Relaxed structures: BiSbSeTe2

A uniaxial stress strained a sheet of BiSbSeTe2 in its plane, at right angles to a shortest lattice vector. Positive strain is tensile. The atoms and the rest of the lattice relaxed, so that the only stress is the imposed one.

A sheet of BiSbSeTe2, +0.8% uniaxial strain in its plane, at right angles to a shortest lattice vector, relaxed in PBE (VASP):
5
Lattice="0 4.2764 0 -3.7397 -2.1382 0 0 0 20.1195" pbc="T T F"
Te -1.263 2.138 6.471
Sb -0.009 0 8.184
Se -2.493 0 9.962
Bi -1.238 2.138 11.852
Te -3.723 2.138 13.642

A sheet of BiSbSeTe2, +1.6% uniaxial strain in its plane, at right angles to a shortest lattice vector, relaxed in PBE (VASP):
5
Lattice="0 4.2688 0 -3.7694 -2.1344 0 0 0 20.1195" pbc="T T F"
Te -1.288 2.134 6.483
Sb -0.018 0 8.19
Se -2.514 0 9.962
Bi -1.239 2.134 11.846
Te -3.736 2.134 13.63

A sheet of BiSbSeTe2, +3.2% uniaxial strain in its plane, at right angles to a shortest lattice vector, relaxed in PBE (VASP):
5
Lattice="0 4.2572 0 -3.8288 -2.1286 0 0 0 20.1195" pbc="T T F"
Te -1.336 2.129 6.507
Sb -0.034 0 8.202
Se -2.553 0 9.963
Bi -1.245 2.129 11.834
Te -3.766 2.129 13.606

A sheet of BiSbSeTe2, +3.2% uniaxial strain in its plane, at right angles to a shortest lattice vector, other dimensions held, relaxed in PBE (VASP):
5
Lattice="0 4.284 0 -3.8288 -2.142 0 0 0 20.1195" pbc="T T F"
Te -1.326 2.142 6.518
Sb -0.028 0 8.207
Se -2.553 0 9.963
Bi -1.25 2.142 11.829
Te -3.776 2.142 13.594
